Tetragonal Pb3ZrSn2O9 from first principles

This crystal was built from Pb3ZrTi2O9 (P4mm; itself made from PbTiO3 by substitution) by replacing Ti by Sn.

How was it computed?
PBEsol: plane-wave DFT, gave the structure
HSE06: hybrid DFT, at the PBEsol geometry
r2SCAN: meta-GGA DFT, at the PBEsol geometry

Computing times, on virtual CPUs of a shared Intel Xeon (Granite Rapids) server
Method | k-points | One run
PBEsol | 9×9×3 | 3.2 min on 1 CPU
r2SCAN | 9×9×3 | 6.4 min on 2 CPUs
HSE06 | 5×5×2 | 5.3 min on 2 CPUs
One run is the wall time to compute the 15-atom cell from scratch, at fixed geometry with those k-points, plus any analysis of its bands, orbitals and charges, which differs between methods.

A machine-learned potential finds that this structure, once disturbed, distorts and gains at least 8 meV per atom. The HSE06 k-mesh misses a band edge, which was reached by a step of 0.14 eV along the PBEsol bands. Spin-orbit coupling is left out of the properties listed below, though the crystal holds Pb.

Where are the atoms?
data_Pb3ZrSn2O9
_symmetry_space_group_name_H-M 'P4mm'
_symmetry_Int_Tables_number 99
_cell_length_a 4.104
_cell_length_b 4.104
_cell_length_c 12.421
_cell_angle_alpha 90
_cell_angle_beta 90
_cell_angle_gamma 90
loop_
_atom_site_label
_atom_site_fract_x
_atom_site_fract_y
_atom_site_fract_z
O1 0 0.5 0.1651
O2 0.5 0.5 0.3478
O3 0 0.5 0.4965
O4 0.5 0.5 0.6784
O5 0 0.5 0.829
O6 0.5 0.5 0.0091
Sn1 0.5 0.5 0.5178
Sn2 0.5 0.5 0.849
Zr1 0.5 0.5 0.1861
Pb1 0 0 0.0386
Pb2 0 0 0.3755
Pb3 0 0 0.7066

What does the calculation predict?
Property | Method and value
Band gap (eV) | PBEsol gives 1.87, HSE06 gives 3.30, r2SCAN gives 2.54
Formation energy (eV/atom) | PBEsol gives −1.806
Volume per atom (Å³) | PBEsol gives 13.95
Harmonic-mean electron mass (m_e) | PBEsol gives 0.370

In PBEsol the gap is indirect; the valence edge is mainly O p. The machine-learned potential MACE-MPA-0 has no result, as it relaxes the parent to another structure.